Crystal record: CaZn2SSe2 (I-4m2)

CaZn2SSe2 was derived from MgZn2SSe2 (I-4m2; itself made from ZnSe by substitution) by replacing Mg by Ca.

HSE06: hybrid DFT (VASP), gave the structure
r2SCAN: meta-GGA DFT (VASP), relaxed for itself
PET-OMAD-S: machine-learned potential, relaxed for itself

Computing times, on virtual CPUs of a shared Intel Xeon server
Method | k-points | One run
HSE06 (VASP) | 4×4×4 | not given
r2SCAN (VASP) | 6×6×6 | not given
MS2 (GPAW) | 6×6×6 | 22 min on 2 CPUs
mBEEF (VASP) | 6×6×6 | not given
DD-r2SCANH (VASP) | 4×4×4 | not given
PET-OMAD-S | n/a | under 1 s on 1 CPU
One run is the wall time to compute the 6-atom cell from scratch, at fixed geometry with those k-points, plus any analysis of its bands, orbitals and charges, which differs between methods. One run of DD-r2SCANH (VASP) leaves out the run for its permittivity. Semilocal runs correct the energies, forces and stresses of HSE06 (VASP) for a coarse k-mesh, and a single run's time leaves them out.

A machine-learned potential finds that this structure, once disturbed, distorts and gains at least 49 meV per atom. The formation energy's elemental references include the S8 molecule. The HSE06 k-mesh is coarse, which can put its gap about 0.05 eV off.

data_CaZn2SSe2
_symmetry_space_group_name_H-M 'I-4m2'
_symmetry_Int_Tables_number 119
_cell_length_a 4.104
_cell_length_b 4.104
_cell_length_c 18.161
_cell_angle_alpha 90
_cell_angle_beta 90
_cell_angle_gamma 90
loop_
_atom_site_label
_atom_site_fract_x
_atom_site_fract_y
_atom_site_fract_z
Ca1 0 0 0
S1 0.5 0 0.25
Zn1 0 0 0.3185
Se1 0 0.5 0.1044

Ca has 4 Se at 2.79 Å; Zn has 2 S at 2.40 and 2 Se at 2.48 Å.

Band gap (eV): HSE06 gives 2.67, r2SCAN gives 2.11
Formation energy (eV/atom): HSE06 gives −1.168, r2SCAN gives −1.193, PET-OMAD-S gives −1.002
Volume per atom (Å³): HSE06 gives 25.49, r2SCAN gives 25.15, PET-OMAD-S gives 24.60
Harmonic-mean electron mass (m_e): r2SCAN gives 0.210
Harmonic-mean hole mass (m_e): r2SCAN gives 0.97
Highest TO phonon at Γ (cm⁻¹): PET-OMAD-S gives 293

In HSE06 the gap is indirect; the valence edge is mainly Se p and S p; the conduction edge is mainly Zn s and Se s.

At 0 K, PBEsol in the program Quantum ESPRESSO finds it unstable against strain.